Relaxed structures: Mo2S2SeTe

One point defect at a time was put into Mo2S2SeTe: Mo-on-S antisite (site 2 of 2); Te-on-Se antisite. The perfect cell has 24 atoms. Its lattice was held, and the atoms relaxed.

Mo2S2SeTe (R3m), relaxed in r2SCAN+rVV10:
{"group": "R3m", "cell": {"a": 3.297, "c": 38.924}, "sites": [["Mo", "3a", 0, 0, 0.0008], ["Mo", "3a", 0, 0, 0.4942], ["S", "3a", 0, 0, 0.2956], ["S", "3a", 0, 0, 0.7894], ["Se", "3a", 0, 0, 0.3772], ["Te", "3a", 0, 0, 0.8768]]}

Mo2S2SeTe (R3m), relaxed in rVV10:
{"group": "R3m", "cell": {"a": 3.347, "c": 38.869}, "sites": [["Mo", "3a", 0, 0, 0.0007], ["Mo", "3a", 0, 0, 0.4941], ["S", "3a", 0, 0, 0.295], ["S", "3a", 0, 0, 0.7888], ["Se", "3a", 0, 0, 0.3779], ["Te", "3a", 0, 0, 0.8776]]}

A neutral Mo-on-S antisite (site 2 of 2) in Mo2S2SeTe (R3m), 24-atom cell, relaxed in r2SCAN+rVV10:
{"group": "R3m", "cell": {"a": 6.594, "c": 38.924}, "sites": [["Mo", "3a", 0, 0, 0.2163], ["Mo", "3a", 0, 0, 0.5076], ["Mo", "3a", 0, 0, 0.9963], ["Mo", "9b", 0.1667, 0.3334, 0.3308], ["Mo", "9b", 0.1699, 0.3399, 0.8422], ["S", "3a", 0, 0, 0.703], ["S", "9b", 0.001, 0.5005, 0.2125], ["S", "9b", 0.0029, 0.5014, 0.7023], ["Se", "3a", 0, 0, 0.6213], ["Se", "9b", 0.1701, 0.3402, 0.9538], ["Te", "3a", 0, 0, 0.1238], ["Te", "9b", 0.0025, 0.5012, 0.1237]]}

A neutral Mo-on-S antisite (site 2 of 2) in Mo2S2SeTe (R3m), 24-atom cell, relaxed in rVV10:
{"group": "R3m", "cell": {"a": 6.695, "c": 38.869}, "sites": [["Mo", "3a", 0, 0, 0.2166], ["Mo", "3a", 0, 0, 0.5071], ["Mo", "3a", 0, 0, 0.997], ["Mo", "9b", 0.1667, 0.3334, 0.3315], ["Mo", "9b", 0.17, 0.34, 0.8418], ["S", "3a", 0, 0, 0.7042], ["S", "9b", 0.0012, 0.5006, 0.2125], ["S", "9b", 0.0028, 0.5014, 0.7035], ["Se", "3a", 0, 0, 0.6212], ["Se", "9b", 0.1701, 0.3401, 0.9536], ["Te", "3a", 0, 0, 0.1225], ["Te", "9b", 0.0023, 0.5011, 0.1223]]}

A neutral Te-on-Se antisite in Mo2S2SeTe (R3m), 24-atom cell, relaxed in r2SCAN+rVV10:
{"group": "R3m", "cell": {"a": 6.594, "c": 38.924}, "sites": [["Mo", "3a", 0, 0, 0.005], ["Mo", "3a", 0, 0, 0.5004], ["Mo", "9b", 0.0037, 0.5019, 0.5006], ["Mo", "9b", 0.1669, 0.3339, 0.3382], ["S", "3a", 0, 0, 0.205], ["S", "3a", 0, 0, 0.7099], ["S", "9b", 0.0013, 0.5007, 0.2059], ["S", "9b", 0.1672, 0.3344, 0.043], ["Se", "9b", 0, 0.5, 0.1242], ["Te", "3a", 0, 0, 0.1185], ["Te", "3a", 0, 0, 0.6224], ["Te", "9b", 0.0001, 0.5001, 0.6224]]}

A neutral Te-on-Se antisite in Mo2S2SeTe (R3m), 24-atom cell, relaxed in rVV10:
{"group": "R3m", "cell": {"a": 6.695, "c": 38.869}, "sites": [["Mo", "3a", 0, 0, 0.0051], ["Mo", "3a", 0, 0, 0.5005], ["Mo", "9b", 0.0038, 0.5019, 0.5008], ["Mo", "9b", 0.167, 0.334, 0.3384], ["S", "3a", 0, 0, 0.2056], ["S", "3a", 0, 0, 0.7105], ["S", "9b", 0.0014, 0.5007, 0.2065], ["S", "9b", 0.1673, 0.3345, 0.0435], ["Se", "9b", 0.1667, 0.3334, 0.4568], ["Te", "3a", 0, 0, 0.1178], ["Te", "3a", 0, 0, 0.6216], ["Te", "9b", 0.0001, 0.5, 0.6217]]}
